RuAgZn2 (Fm-3m)

RuAgZn2 was derived from RuCuZn2 (Fm-3m) by replacing Cu by Ag.

r2SCAN: meta-GGA DFT, gave the structure
HSE06: hybrid DFT, relaxed for itself
PBEsol: plane-wave DFT, relaxed for itself

Computing times, on virtual CPUs of a shared AMD EPYC server
Method | k-points | One run
r2SCAN | 11×11×11 | 20 s on 1 CPU
PBEsol | 11×11×11 | 12 s on 1 CPU
r2SCAN+SOC | 11×11×11 | 32 s on 1 CPU
HSE06 | 9×9×9 | 25 s on 4 CPUs
PBEsol+DMFT (w2dynamics) | 18×18×18 | not given
One run is the wall time to compute the 4-atom cell from scratch, at fixed geometry with those k-points, plus any analysis of its bands, orbitals and charges, which differs between methods. DMFT's k-points and times are for primitive cells, which can have fewer atoms, and one run covers its bands and all the iterations of its loop.

The plasma energy is the unscreened one, from the bands' slopes on the Fermi surface, which was sampled on a fine grid of its own, and not on the k-mesh. It is not the plasmon's energy, which is shifted by transitions between bands. Among metals that have been measured, Drude fits to optical data mostly come within 10% of such values for simple and noble metals. They are up to about 40% lower for transition metals and their compounds, and lower still for strongly correlated ones. The resistivity is only the part that phonons cause in a perfect, ordered crystal, by the Boltzmann equation with harmonic phonons and no thermal expansion. In tests, half of 74 compounds measured 1.1 to 2 times r2SCAN's value, or 1.2 to 2.1 times PBEsol's, in part from their defects. A quarter measured more, carbides often several times as much, and a few about a third less than was computed. HSE06 tends to make a metal's bands too wide and its moments too large, so a GGA is often nearer to measurement.

Cubic, Fm-3m (No. 225), with a = 6.090 Å
Ag 4b (0, 0, 1/2)
Zn 8c (1/4, 1/4, 1/4)
Ru 4a (0, 0, 0)

Property | Method and value
Formation energy (eV/atom) | r2SCAN gives 0.014, HSE06 gives 0.001, PBEsol gives 0.020
Volume per atom (Å³) | r2SCAN gives 14.12, HSE06 gives 14.29, PBEsol gives 13.90
Resistivity from phonons at 300 K (mean over directions), in μΩ cm | r2SCAN gives 5.26, PBEsol gives 4.95
Drude plasma energy (mean over directions), in eV | r2SCAN gives 4.91, PBEsol gives 4.86

It has no band gap in r2SCAN, and the states at the Fermi level are mainly Ru d. It has none in HSE06 either. Dynamical mean-field theory (PBEsol+DMFT in w2dynamics; U = 4.7 eV and J = 0.62 eV on Ru d) describes the paramagnet at 600 K. Such results depend on U and J. The paramagnet is a Fermi liquid. It has a mass enhancement of 1.2 and no large unscreened d moment.

At 0 K, r2SCAN finds no imaginary vibration in a supercell of 256 atoms.